Relaxed structures: HfZr2TiO8

In HfZr2TiO8, every Ti atom was replaced by Si, Ge or Sn. Each began in the structure of HfZr2TiO8, and the atoms and the lattice relaxed within its symmetry.

HfZr2SiO8 (C222), relaxed in r2SCAN (VASP):
{"group": "C222", "cell": {"a": 5.449, "b": 10.161, "c": 5.476}, "sites": [["Hf", "2b", 0, 0.5, 0], ["O", "4g", 0, 0.2994, 0], ["O", "4h", 0, 0.1789, 0.5], ["O", "8l", 0.2357, 0.032, 0.7319], ["Si", "2d", 0, 0, 0.5], ["Zr", "4k", 0.25, 0.25, 0.7403]]}

HfZr2SiO8 (C222), relaxed in PBE (CP2K):
{"group": "C222", "cell": {"a": 5.481, "b": 10.286, "c": 5.509}, "sites": [["Hf", "2b", 0, 0.5, 0], ["O", "4g", 0, 0.3013, 0], ["O", "4h", 0, 0.1785, 0.5], ["O", "8l", 0.2368, 0.0331, 0.7328], ["Si", "2d", 0, 0, 0.5], ["Zr", "4k", 0.25, 0.25, 0.7411]]}

HfZr2GeO8 (C222), relaxed in r2SCAN (VASP):
{"group": "C222", "cell": {"a": 5.522, "b": 10.379, "c": 5.534}, "sites": [["Ge", "2d", 0, 0, 0.5], ["Hf", "2b", 0, 0.5, 0], ["O", "4g", 0, 0.3017, 0], ["O", "4h", 0, 0.1874, 0.5], ["O", "8l", 0.2413, 0.0384, 0.7386], ["Zr", "4k", 0.25, 0.25, 0.7444]]}

HfZr2GeO8 (C222), relaxed in PBE (CP2K):
{"group": "C222", "cell": {"a": 5.564, "b": 10.556, "c": 5.572}, "sites": [["Ge", "2d", 0, 0, 0.5], ["Hf", "2b", 0, 0.5, 0], ["O", "4g", 0, 0.304, 0], ["O", "4h", 0, 0.1881, 0.5], ["O", "8l", 0.2433, 0.0408, 0.7408], ["Zr", "4k", 0.25, 0.25, 0.7456]]}

HfZr2SnO8 (C222), relaxed in PBEsol (GPAW):
{"group": "C222", "cell": {"a": 5.624, "b": 10.637, "c": 5.623}, "sites": [["Hf", "2b", 0, 0.5, 0], ["O", "4g", 0, 0.3012, 0], ["O", "4h", 0, 0.1985, 0.5], ["O", "8l", 0.2496, 0.0477, 0.7489], ["Sn", "2d", 0, 0, 0.5], ["Zr", "4k", 0.25, 0.25, 0.7504]]}

HfZr2SnO8 (C222), relaxed in PBE (CP2K):
{"group": "C222", "cell": {"a": 5.675, "b": 10.847, "c": 5.675}, "sites": [["Hf", "2b", 0, 0.5, 0], ["O", "4g", 0, 0.3043, 0], ["O", "4h", 0, 0.1982, 0.5], ["O", "8l", 0.248, 0.4514, 0.7521], ["Sn", "2d", 0, 0, 0.5], ["Zr", "4k", 0.25, 0.25, 0.7518]]}

HfZr2SnO8 (C222), held on the lattice of HfZr2TiO8, relaxed in r2SCAN (VASP):
{"group": "C222", "cell": {"a": 5.574, "b": 10.417, "c": 5.58}, "sites": [["Hf", "2b", 0, 0.5, 0], ["O", "4g", 0, 0.3002, 0], ["O", "4h", 0, 0.1998, 0.5], ["O", "8l", 0.2499, 0.0439, 0.7494], ["Sn", "2d", 0, 0, 0.5], ["Zr", "4k", 0.25, 0.25, 0.7505]]}

HfZr2SnO8 (C222), held on the lattice of HfZr2TiO8, relaxed in PBEsol (GPAW):
{"group": "C222", "cell": {"a": 5.56, "b": 10.375, "c": 5.566}, "sites": [["Hf", "2b", 0, 0.5, 0], ["O", "4g", 0, 0.2987, 0], ["O", "4h", 0, 0.2007, 0.5], ["O", "8l", 0.2492, 0.045, 0.7484], ["Sn", "2d", 0, 0, 0.5], ["Zr", "4k", 0.25, 0.25, 0.7502]]}

HfZr2SnO8 (C222), held on the lattice of HfZr2TiO8, relaxed in PBE (CP2K):
{"group": "C222", "cell": {"a": 5.595, "b": 10.549, "c": 5.601}, "sites": [["Hf", "2b", 0, 0.5, 0], ["O", "4g", 0, 0.3021, 0], ["O", "4h", 0, 0.2003, 0.5], ["O", "8l", 0.2487, 0.4546, 0.7513], ["Sn", "2d", 0, 0, 0.5], ["Zr", "4k", 0.25, 0.25, 0.7515]]}
